Sr3CaMn2O6 (Cm)

The starting structure is that of Sr3CaCu2O6 (Cm), with Cu replaced by Mn.

VASP relaxed the atoms and the lattice in PBE+U, with PBE PAW potentials (O, Ca_pv, Mn_pv, Sr_sv), a 520 eV cutoff, Gaussian smearing of 0.05 eV, U = 3.9 eV on Mn d and 6×6×4 k-points along the computed cell's own vectors. r2SCAN was run once at that geometry, with no U, from the same starting spins. The spins are collinear and spin–orbit coupling is left out, so no moment has an orbital part. An atom's moment is the part within a sphere round it, so the atoms' moments needn't add up to the cell's. In a test, such moments on V to Ni lay typically 0.2 to 0.4 μB from measured ordered moments. In a test, a search of spin orders like the one below ended with antiparallel spins for three in four known antiferromagnets, and with parallel ones for seven in eight ferromagnets.

Computing times, on virtual CPUs of a shared Intel Xeon server
Method | k-points | Work | Runs | Total CPU time
PBE+U (VASP) | 6×6×4 | 1 cell of 12 atoms, relaxed | 13 | 8.1 h
r2SCAN (VASP) | 6×6×4 | 1 cell of 12 atoms, fixed geometry | 1 | 88 min
A total includes any relaxation, mostly from another method's geometry, and further runs for band edges, spin states, other properties or references, whose cells and meshes can differ.

In a metal, r2SCAN tends to overstate moments. The PBE+U formation energy is against the pure elements, each relaxed by the same method but with no U on Mn. It includes the fitted corrections of Wang et al. (2021) that the Materials Project uses: −0.687 eV for each O and −1.668 eV for each Mn. In a test on known compounds, such values lay typically 0.05 eV per atom from measured enthalpies, and over 0.18 in one case of ten. It doesn't show whether the crystal is stable against other compounds.

The crystal is monoclinic, Cm (No. 8), with a = 13.302 Å, b = 3.978 Å, c = 7.051 Å, β = 105.4°. These and the sites are of the conventional cell, and the computed one has 12 atoms.

Element | Site | Position | Spin moment in PBE+U (μB) | Spin moment in r2SCAN (μB)
O | 2a | 0.6575, 0, 0.5770 | −0.02 | 0.01
O | 2a | 0.6611, 0, 0.0821 | −0.02 | 0.01
O | 2a | 0.3428, 0, 0.4078 | −0.02 | 0.00
O | 2a | 0.3429, 0, 0.9356 | −0.02 | 0.01
O | 2a | 0.9967, 0, 0.4861 | −0.01 | 0.02
O | 2a | 0.9977, 0, 0.0101 | −0.01 | 0.03
Ca | 2a | 0.8500, 0, 0.1751 | 0.00 | 0.00
Mn | 2a | 0.4999, 0, 0.9968 | 4.00 | 3.74
Mn | 2a | 0.4990, 0, 0.5027 | 4.01 | 3.60
Sr | 2a | 0.8516, 0, 0.6760 | −0.02 | −0.01
Sr | 2a | 0.1495, 0, 0.8270 | −0.01 | 0.00
Sr | 2a | 0.1515, 0, 0.3237 | 0.00 | 0.00

Property | Method and value
Net spin moment of the 12-atom cell | PBE+U gives 8.00 μB, r2SCAN gives 7.59 μB
Formation energy | PBE+U gives −2.647 eV/atom
Volume | PBE+U gives 14.99 Å³ per atom

In PBE+U the state given has parallel spins, and no gap or one of under 0.1 eV. Its spins started with sizes of 5 μB on Mn. The crystal was first relaxed from a start with parallel spins, and two other patterns of signs were then tried at that geometry. The first state is the one given. The nearest other had antiparallel spins that cancel, and lay within 1 meV per atom of Mn of it, above or below. So small a difference leaves the true order open. The relaxation kept the symmetry of the atoms and their starting spins. Any distortions of under 0.02 Å were then averaged out.